Computed properties of Ir4Rh4Zn4AlIn3 (P-43m)

This crystal was built from IrRhZnAl (F-43m) by rearranging the Al and Zn atoms into a pattern of space group P-43m, then replacing 75% of the Al by In in an ordered pattern.

The geometry is from r2SCAN (500 eV cutoff) under symmetry constraints. Values from the hybrid HSE06 and PBEsol follow a separate relaxation.

Computing times, on virtual CPUs of a shared Intel Xeon server
Method | k-points | One run
r2SCAN | 5×5×5 | 3.9 min on 1 CPU
PBEsol | 5×5×5 | 2.7 min on 1 CPU
r2SCAN+SOC | 5×5×5 | 6.3 min on 2 CPUs
HSE06 | 5×5×5 | 12 min on 12 CPUs
PBEsol+DMFT (w2dynamics) | 6×6×6 | not given
One run is the wall time to compute the 16-atom cell from scratch, at fixed geometry with those k-points, plus any analysis of its bands, orbitals and charges, which differs between methods. DMFT's k-points and times are for primitive cells, which can have fewer atoms, and one run covers its bands and all the iterations of its loop.

HSE06 tends to make a metal's bands too wide and its moments too large, so a GGA is often nearer to measurement. The density of states is a broadened average over interpolated bands, and can be 20% or more from the value at the Fermi level itself.

Method | Formation energy (eV/atom) | Volume per atom (Å³) | Bulk modulus (GPa) | Density of states within 0.4 eV of E_F (states/eV per atom)
r2SCAN | −0.415 | 14.63 | 204 | 0.31
HSE06 | −0.525 | 14.61 | n/a | 0.25
PBEsol | −0.335 | 14.46 | 208 | 0.35

It has no band gap in r2SCAN, and the states at the Fermi level are mainly Rh d and Ir d. It has none in HSE06 either. With 7×7×7 k-points in place of 5×5×5, r2SCAN gives a density of states within 0.4 eV of E_F of 0.27 states/eV per atom. Dynamical mean-field theory (PBEsol+DMFT in w2dynamics; U = 4.5 eV and J = 0.67 eV on Rh d) describes the paramagnet at 600 K. Such results depend on U and J. The paramagnet is a Fermi liquid. It has a mass enhancement of 1.1 and no large unscreened d moment.

At 0 K, PBEsol finds no imaginary vibration at the zone centre. Its r2SCAN energy of mixing from IrRhZnAl and IrRhZnIn in the P-43m structure is +33 meV/atom.

The crystal is cubic (P-43m). Its primitive cell in POSCAR format:
Ir4Rh4Zn4AlIn3
1.0
0 -6.1622 0
-6.1622 0 0
0 0 -6.1622
In Zn Al Rh Ir
3 4 1 4 4
Direct
0.75 0.75 0.75
0.75 0.25 0.25
0.25 0.75 0.25
0.25 0.25 0.75
0.25 0.25 0.25
0.25 0.75 0.75
0.75 0.25 0.75
0.75 0.75 0.25
0.0042 0.0042 0.9958
0.0042 0.4958 0.5042
0.4958 0.0042 0.5042
0.4958 0.4958 0.9958
0.4967 0.4967 0.5033
0.4967 0.0033 0.9967
0.0033 0.4967 0.9967
0.0033 0.0033 0.5033